Crystal record: MnPt5 (Amm2)

This crystal was built from MnPd5 (P-62m) by replacing Pd by Pt.

The DFT code relaxed the cell in PBEsol, with the DFT code's soft PAW datasets, plane waves to 420 eV, Gaussian smearing of 0.1 eV. That geometry also served for the hybrid HSE06. A copy was also relaxed with the machine-learned potential PET-OMat-S and r2SCAN.

Computing times, on virtual CPUs of a shared AMD EPYC server
Method | k-points | One run
PBEsol | 7×7×7 | 4.5 min on 2 CPUs
r2SCAN | 7×7×7 | 3 min on 4 CPUs
HSE06 | 7×7×7 | 9.7 min on 16 CPUs
PET-OMat-S | n/a | under 1 s on 1 CPU
PBEsol+DMFT (w2dynamics) | 8×8×8 | not given
One run is the wall time to compute the 12-atom cell from scratch, at fixed geometry with those k-points, plus any analysis of its bands, orbitals and charges, which differs between methods. DMFT's k-points and times are for primitive cells, which can have fewer atoms, and one run covers its bands and all the iterations of its loop.

The relaxed crystal lies within 0.1 Å of the higher symmetry P-62m. In a test of crystals so near a higher symmetry, about one in twenty had stopped over 1 meV per atom short of its minimum. The formation energy's elemental references include antiferromagnetic fcc Mn. HSE06 tends to make a metal's bands too wide and its moments too large, so a GGA is often nearer to measurement. The density of states is a broadened average over interpolated bands, and can be 20% or more from the value at the Fermi level itself. Bulk MnPt5 was computed with one antiparallel order, which can lower its symmetry. At its relaxed geometry under PBEsol, the parallel order ends about 20 meV per magnetic atom higher, and no other order was tried. A review of the runs doubts the spin moment per atom from PBEsol and r2SCAN, as a missing or small moment may come from starting with too little spin, or none.

Property | Method and value
Formation energy (eV/atom) | PBEsol gives −0.127, PET-OMat-S gives −0.174, r2SCAN gives −0.260
Spin moment per atom (μB) | PBEsol gives 0.00, HSE06 gives 0.23, r2SCAN gives 0.00
Volume per atom (Å³) | PBEsol gives 14.79, PET-OMat-S gives 15.42, r2SCAN gives 15.21
Bulk modulus (GPa) | PET-OMat-S gives 173
Density of states within 0.4 eV of E_F (states/eV per atom) | PBEsol gives 1.20, HSE06 gives 0.71, r2SCAN gives 1.11

It has no band gap in PBEsol, and the states at the Fermi level are mainly Pt d. It has none in HSE06 either. Dynamical mean-field theory (PBEsol+DMFT in w2dynamics; U = 6 eV and J = 0.76 eV on Mn d) describes the paramagnet at 600 K. Such results depend on U and J. The paramagnet is a metal whose carriers scatter off the localised d electrons of Mn, so no mass enhancement is given. It has unscreened d moments of up to 3.9 μB.

At 0 K, PET-OMat-S finds no imaginary vibration in a supercell of 24 atoms.

{"space_group": "Amm2 (No. 38)", "abc_angstrom": [4.542, 8.201, 4.765], "angles": [90, 90, 90], "sites": [["Mn", "2a", 0, 0, 0.001], ["Pt", "4d", 0, 0.333, 0.0013], ["Pt", "2b", 0.5, 0, 0.3321], ["Pt", "4e", 0.5, 0.3333, 0.3321]]}